Computed properties of V3WRu2 (P4/mmm)

The starting structure is a calculated one from the Alexandria database (agm003436250).

The geometry is from r2SCAN (500 eV cutoff) under symmetry constraints. Values from PBEsol follow a separate relaxation.

Computing times, on virtual CPUs of a shared Intel Xeon server
Method | k-points | One run
r2SCAN | 12×12×4 | 64 s on 1 CPU
PBEsol | 12×12×4 | 45 s on 1 CPU
r2SCAN+SOC | 12×12×4 | 1.7 min on 1 CPU
HSE06 | 10×10×3 | 50 s on 4 CPUs
One run is the wall time to compute the 6-atom cell from scratch, at fixed geometry with those k-points, plus any analysis of its bands, orbitals and charges, which differs between methods.

The plasma energy is the unscreened one, from the bands' slopes on the Fermi surface, which was sampled on a fine grid of its own, and not on the k-mesh. It is not the plasmon's energy, which is shifted by transitions between bands. Among metals that have been measured, Drude fits to optical data mostly come within 10% of such values for simple and noble metals. They are up to about 40% lower for transition metals and their compounds, and lower still for strongly correlated ones. The mean over directions is a root mean square. Spin-orbit coupling can matter with W: in tests on metals with 5d elements, it lowered the plasma energy by 5% typically and 17% at most. The resistivity is only the part that phonons cause in a perfect, ordered crystal, by the Boltzmann equation with harmonic phonons and no thermal expansion. In tests, half of 74 compounds measured 1.1 to 2 times r2SCAN's value, or 1.2 to 2.1 times PBEsol's, in part from their defects. A quarter measured more, carbides often several times as much, and a few about a third less than was computed. Spin-orbit coupling is left out, and can matter with W: in tests with Ta, W, Re, Ir and Pt, leaving it out put the resistivity 4 to 36% low. The mean over directions is the inverse of the mean conductivity, and is near a polycrystal's value.

The crystal is tetragonal (P4/mmm). Its primitive cell in POSCAR format:
V3WRu2
1.0
3.0122 0 0
0 3.0122 0
0 0 9.0675
V Ru W
3 2 1
Direct
0 0 0
0 0 0.3337
0 0 0.6663
0.5 0.5 0.163
0.5 0.5 0.837
0.5 0.5 0.5

Formation energy (eV/atom): r2SCAN gives −0.270, PBEsol gives −0.218
Volume per atom (Å³): r2SCAN gives 13.71, PBEsol gives 13.49
Resistivity from phonons at 300 K (mean over directions), in μΩ cm: r2SCAN gives 61.4, PBEsol gives 56.1
Drude plasma energy (mean over directions), in eV: r2SCAN gives 3.93, PBEsol gives 3.90

It has no band gap in r2SCAN, and the states at the Fermi level are mainly V d and Ru d. It has none in HSE06 either.

At 0 K, r2SCAN finds no imaginary vibration in a supercell of 192 atoms.